Relaxed structures: Zr3RuW2Si3

Films of Zr3RuW2Si3 with (010) faces were cut to different thicknesses. Each has the bulk's composition, and bare surfaces. Indices refer to the conventional cell of the ordered crystal (Amm2). On the hexagonal axes of the simpler crystal in which W and Ru aren't told apart, (010) is of the type {10-10}. The in-plane lattice was held at the bulk's, and all atoms relaxed.

Zr3RuW2Si3 (Amm2), relaxed in PBE:
{"group": "Amm2", "cell": {"a": 3.479, "b": 12.222, "c": 7.007}, "sites": [["Ru", "2a", 0, 0, 0.2553], ["Si", "2b", 0.5, 0, 0.0079], ["Si", "4d", 0, 0.1657, 0.4983], ["W", "4d", 0, 0.1263, 0.8732], ["Zr", "2b", 0.5, 0, 0.5969], ["Zr", "4e", 0.5, 0.2041, 0.1985]]}

The (010) surface of Zr3RuW2Si3 (Amm2), 6.1 Å film, relaxed in PBE:
9
Lattice="3.4783 0 0 0 7.0076 0 0 0 17.9754" pbc="T T F"
Zr 1.739 2.141 6.663
Si 0 6.993 6.928
W 0 4.422 7.549
Ru 0 1.69 8.988
Si 1.739 3.396 8.988
Zr 1.739 6.343 8.988
W 0 4.422 10.427
Si 0 6.993 11.048
Zr 1.739 2.141 11.312

The (010) surface of Zr3RuW2Si3 (Amm2), 12.2 Å film, relaxed in PBE:
18
Lattice="3.4783 0 0 0 7.0076 0 0 0 24.073" pbc="T T F"
Zr 1.739 2.146 6.679
Si 0 6.979 6.919
W 0 4.428 7.481
Ru 0 1.711 8.941
Si 1.739 3.436 9.017
Zr 1.739 6.318 8.992
W 0 4.389 10.513
Si 0 0.017 11.001
Zr 1.739 2.111 11.479
Zr 1.739 5.615 12.594
Si 0 3.521 13.072
W 0 0.885 13.56
Zr 1.739 2.814 15.081
Ru 0 5.215 15.132
Si 1.739 6.94 15.056
W 0 0.924 16.592
Si 0 3.475 17.154
Zr 1.739 5.649 17.394

The (010) surface of Zr3RuW2Si3 (Amm2), 18.3 Å film, relaxed in PBE:
27
Lattice="3.4783 0 0 0 7.0076 0 0 0 30.1706" pbc="T T F"
Zr 1.739 2.146 6.668
Si 0 6.976 6.913
W 0 4.426 7.476
Ru 0 1.705 8.932
Si 1.739 3.428 9.011
Zr 1.739 6.313 8.984
W 0 4.385 10.501
Si 0 0.012 10.996
Zr 1.739 2.111 11.482
Zr 1.739 5.62 12.599
Si 0 3.526 13.063
W 0 0.895 13.538
Zr 1.739 2.83 15.085
Ru 0 5.226 15.085
Si 1.739 6.965 15.085
W 0 0.895 16.633
Si 0 3.526 17.107
Zr 1.739 5.62 17.571
Zr 1.739 2.111 18.689
Si 0 0.012 19.174
W 0 4.385 19.67
Ru 0 1.705 21.239
Si 1.739 3.428 21.16
Zr 1.739 6.313 21.186
W 0 4.426 22.694
Si 0 6.976 23.257
Zr 1.739 2.146 23.502
